Relaxed structures: Hf2Mo2CN3

A uniaxial stress strained Hf2Mo2CN3 along [11-20]. Positive strain is tensile. Indices refer to the conventional cell of the ordered crystal (P-6m2). The atoms and the rest of the lattice relaxed, so that the only stress is the imposed one.

Hf2Mo2CN3 (P-6m2), -3% uniaxial strain along [11-20], relaxed in PBEsol (VASP):
{"group": "Amm2", "cell": {"a": 11.445, "b": 2.884, "c": 5.184}, "sites": [["C", "2a", 0, 0, 0.0056], ["Hf", "4c", 0.3722, 0, 0.334], ["Mo", "4c", 0.1209, 0, 0.3317], ["N", "2b", 0.5, 0, 0.0056], ["N", "4c", 0.2438, 0, 0.6621]]}

Hf2Mo2CN3 (P-6m2), -1.5% uniaxial strain along [11-20], relaxed in PBEsol (VASP):
{"group": "Amm2", "cell": {"a": 11.407, "b": 2.928, "c": 5.164}, "sites": [["C", "2a", 0, 0, 0.0025], ["Hf", "4c", 0.3721, 0, 0.3338], ["Mo", "4c", 0.1208, 0, 0.3323], ["N", "2b", 0.5, 0, 0.0029], ["N", "4c", 0.2444, 0, 0.6645]]}

Hf2Mo2CN3 (P-6m2), +1.5% uniaxial strain along [11-20], relaxed in PBEsol (VASP):
{"group": "Amm2", "cell": {"a": 11.318, "b": 3.017, "c": 5.135}, "sites": [["C", "2a", 0, 0, 0.0017], ["Hf", "4c", 0.3719, 0, 0.6675], ["Mo", "4c", 0.1205, 0, 0.6653], ["N", "2b", 0.5, 0, 0.0037], ["N", "4c", 0.246, 0, 0.3312]]}

Hf2Mo2CN3 (P-6m2), +3% uniaxial strain along [11-20], relaxed in PBEsol (VASP):
{"group": "Amm2", "cell": {"a": 11.268, "b": 3.062, "c": 5.123}, "sites": [["C", "2a", 0, 0, 0.0026], ["Hf", "4c", 0.3719, 0, 0.6686], ["Mo", "4c", 0.1203, 0, 0.6636], ["N", "2b", 0.5, 0, 0.008], ["N", "4c", 0.2471, 0, 0.3291]]}

Hf2Mo2CN3 (P-6m2), +3% uniaxial strain along [11-20], other dimensions held, relaxed in PBEsol (VASP):
{"group": "Amm2", "cell": {"a": 11.364, "b": 3.062, "c": 5.149}, "sites": [["C", "2a", 0, 0, 0.0023], ["Hf", "4c", 0.3718, 0, 0.6682], ["Mo", "4c", 0.1201, 0, 0.6642], ["N", "2b", 0.5, 0, 0.0064], ["N", "4c", 0.247, 0, 0.33]]}
